Crystal record: La4Y4Bi3Sb (I4mm)

La4Y4Bi3Sb was derived from LaYBi (P4/nmm) by replacing 25% of the Bi by Sb in an ordered pattern.

The geometry is from r2SCAN (500 eV cutoff) under symmetry constraints. Values from the hybrid HSE06, PBEsol and the machine-learned potential PET-MAD-S 1.6 follow a separate relaxation.

Computing times, on virtual CPUs of a shared AMD EPYC server
Method | k-points | One run
r2SCAN | 5×5×5 | 1.9 min on 1 CPU
PBEsol | 5×5×5 | 77 s on 1 CPU
r2SCAN+SOC | 5×5×5 | 2.1 min on 2 CPUs
HSE06 | 5×5×5 | 71 s on 8 CPUs
PET-MAD-S 1.6 | n/a | under 1 s on 1 CPU
One run is the wall time to compute the 12-atom cell from scratch, at fixed geometry with those k-points, plus any analysis of its bands, orbitals and charges, which differs between methods.

HSE06 tends to make a metal's bands too wide and its moments too large, so a GGA is often nearer to measurement. The density of states is a broadened average over interpolated bands, and can be 20% or more from the value at the Fermi level itself.

The crystal is tetragonal (I4mm). Its primitive cell in POSCAR format:
La4Y4Bi3Sb
1.0
-4.6621 4.6621 0
-4.6621 -4.6621 0
4.6621 0 8.9536
Y La Sb Bi
4 4 1 3
Direct
0.9999 0.9999 0.998
0.4981 0.4981 0.998
0.9999 0.4981 0.998
0.4981 0.9999 0.998
0.9276 0.9276 0.3553
0.4255 0.4255 0.3509
0.5752 0.0752 0.6505
0.0752 0.5752 0.6505
0.1176 0.1176 0.7351
0.6161 0.6161 0.7323
0.3834 0.8834 0.2667
0.8834 0.3834 0.2667

Method | Formation energy (eV/atom) | Volume per atom (Å³) | Bulk modulus (GPa) | Density of states within 0.4 eV of E_F (states/eV per atom)
r2SCAN | −0.907 | 32.43 | n/a | 0.89
HSE06 | −0.935 | 32.17 | n/a | 0.66
PBEsol | −0.779 | 31.07 | n/a | 1.12
PET-MAD-S 1.6 | −0.899 | 31.96 | 56 | n/a

It has no band gap in r2SCAN, and the states at the Fermi level are mainly La d and Y d. It has none in HSE06 either.

At 0 K, r2SCAN finds no imaginary vibration at the zone centre.